Relaxed structures: SnGe3

One point defect at a time was put into SnGe3: Ge vacancy (site 3 of 6); Ge-on-Sn antisite (site 1 of 2); Sn vacancy (site 2 of 2). The perfect cell has 32 atoms. Its lattice was held, and the atoms relaxed.

A neutral Ge vacancy (site 3 of 6) in SnGe3 (R3m), 32-atom cell, relaxed in r2SCAN:
{"group": "R3m", "cell": {"a": 8.361, "c": 40.987}, "sites": [["Ge", "3a", 0, 0, 0.1828], ["Ge", "3a", 0, 0, 0.4869], ["Ge", "3a", 0, 0, 0.6925], ["Ge", "3a", 0, 0, 0.7524], ["Ge", "3a", 0, 0, 0.9362], ["Ge", "9b", 0.0001, 0.5, 0.938], ["Ge", "9b", 0.0022, 0.5011, 0.4388], ["Ge", "9b", 0.0036, 0.5018, 0.4988], ["Ge", "9b", 0.0101, 0.505, 0.7538], ["Ge", "9b", 0.0117, 0.5058, 0.1812], ["Ge", "9b", 0.1667, 0.3335, 0.0273], ["Sn", "3a", 0, 0, 0.0016], ["Sn", "3a", 0, 0, 0.2477], ["Sn", "9b", 0.0006, 0.5003, 0.0027], ["Sn", "9b", 0.0037, 0.5019, 0.2467]]}

A neutral Ge vacancy (site 3 of 6) in SnGe3 (R3m), 32-atom cell, relaxed in PBEsol:
{"group": "R3m", "cell": {"a": 8.346, "c": 40.979}, "sites": [["Ge", "3a", 0, 0, 0.182], ["Ge", "3a", 0, 0, 0.4838], ["Ge", "3a", 0, 0, 0.6929], ["Ge", "3a", 0, 0, 0.7532], ["Ge", "3a", 0, 0, 0.937], ["Ge", "9b", 0.0005, 0.5003, 0.9381], ["Ge", "9b", 0.0042, 0.5021, 0.4981], ["Ge", "9b", 0.0126, 0.5063, 0.1803], ["Ge", "9b", 0.1673, 0.3345, 0.7713], ["Ge", "9b", 0.1681, 0.3363, 0.0288], ["Ge", "9b", 0.1725, 0.345, 0.0893], ["Sn", "3a", 0, 0, 0.0033], ["Sn", "3a", 0, 0, 0.2469], ["Sn", "9b", 0.0015, 0.5007, 0.0027], ["Sn", "9b", 0.0039, 0.502, 0.2461]]}

A neutral Ge-on-Sn antisite (site 1 of 2) in SnGe3 (R3m), 32-atom cell, relaxed in r2SCAN:
{"group": "R3m", "cell": {"a": 8.361, "c": 40.987}, "sites": [["Ge", "3a", 0, 0, 0.0029], ["Ge", "3a", 0, 0, 0.183], ["Ge", "3a", 0, 0, 0.4364], ["Ge", "3a", 0, 0, 0.4976], ["Ge", "3a", 0, 0, 0.6921], ["Ge", "3a", 0, 0, 0.7521], ["Ge", "3a", 0, 0, 0.9416], ["Ge", "9b", 0.0026, 0.5013, 0.7514], ["Ge", "9b", 0.0128, 0.5064, 0.691], ["Ge", "9b", 0.1667, 0.3334, 0.8309], ["Ge", "9b", 0.1668, 0.3335, 0.7706], ["Ge", "9b", 0.1669, 0.3339, 0.2711], ["Ge", "9b", 0.1675, 0.3349, 0.5166], ["Sn", "3a", 0, 0, 0.2478], ["Sn", "9b", 0.1667, 0.3334, 0.3354], ["Sn", "9b", 0.1686, 0.3371, 0.5818]]}

A neutral Ge-on-Sn antisite (site 1 of 2) in SnGe3 (R3m), 32-atom cell, relaxed in PBEsol:
{"group": "R3m", "cell": {"a": 8.346, "c": 40.979}, "sites": [["Ge", "3a", 0, 0, 0.0029], ["Ge", "3a", 0, 0, 0.183], ["Ge", "3a", 0, 0, 0.4364], ["Ge", "3a", 0, 0, 0.4976], ["Ge", "3a", 0, 0, 0.6922], ["Ge", "3a", 0, 0, 0.7522], ["Ge", "3a", 0, 0, 0.9417], ["Ge", "9b", 0.0024, 0.5012, 0.7515], ["Ge", "9b", 0.0128, 0.5064, 0.6911], ["Ge", "9b", 0.1667, 0.3334, 0.831], ["Ge", "9b", 0.1668, 0.3335, 0.7706], ["Ge", "9b", 0.167, 0.3341, 0.2711], ["Ge", "9b", 0.1674, 0.3349, 0.5165], ["Sn", "3a", 0, 0, 0.2477], ["Sn", "9b", 0.0001, 0.5001, 0.002], ["Sn", "9b", 0.1688, 0.3375, 0.5816]]}

A neutral Sn vacancy (site 2 of 2) in SnGe3 (R3m), 32-atom cell, relaxed in r2SCAN:
{"group": "R3m", "cell": {"a": 8.361, "c": 40.987}, "sites": [["Ge", "3a", 0, 0, 0.1905], ["Ge", "3a", 0, 0, 0.2515], ["Ge", "3a", 0, 0, 0.4368], ["Ge", "3a", 0, 0, 0.6826], ["Ge", "3a", 0, 0, 0.9384], ["Ge", "3a", 0, 0, 0.9986], ["Ge", "9b", 0.0011, 0.5006, 0.6852], ["Ge", "9b", 0.0028, 0.5014, 0.9993], ["Ge", "9b", 0.0585, 0.5293, 0.4341], ["Ge", "9b", 0.1672, 0.3344, 0.5856], ["Ge", "9b", 0.1676, 0.3352, 0.2713], ["Ge", "9b", 0.1677, 0.3355, 0.5256], ["Sn", "3a", 0, 0, 0.5015], ["Sn", "9b", 0.0035, 0.5018, 0.4991], ["Sn", "9b", 0.0107, 0.5054, 0.7505]]}

A neutral Sn vacancy (site 2 of 2) in SnGe3 (R3m), 32-atom cell, relaxed in PBEsol:
{"group": "R3m", "cell": {"a": 8.346, "c": 40.979}, "sites": [["Ge", "3a", 0, 0, 0.1901], ["Ge", "3a", 0, 0, 0.2516], ["Ge", "3a", 0, 0, 0.4363], ["Ge", "3a", 0, 0, 0.689], ["Ge", "3a", 0, 0, 0.9387], ["Ge", "3a", 0, 0, 0.9991], ["Ge", "9b", 0.0834, 0.5417, 0.432], ["Ge", "9b", 0.167, 0.3341, 0.0186], ["Ge", "9b", 0.1671, 0.3342, 0.5858], ["Ge", "9b", 0.1674, 0.3348, 0.272], ["Ge", "9b", 0.1681, 0.3363, 0.3335], ["Ge", "9b", 0.169, 0.338, 0.5256], ["Sn", "3a", 0, 0, 0.501], ["Sn", "9b", 0.0036, 0.5018, 0.4972], ["Sn", "9b", 0.0184, 0.5092, 0.7508]]}
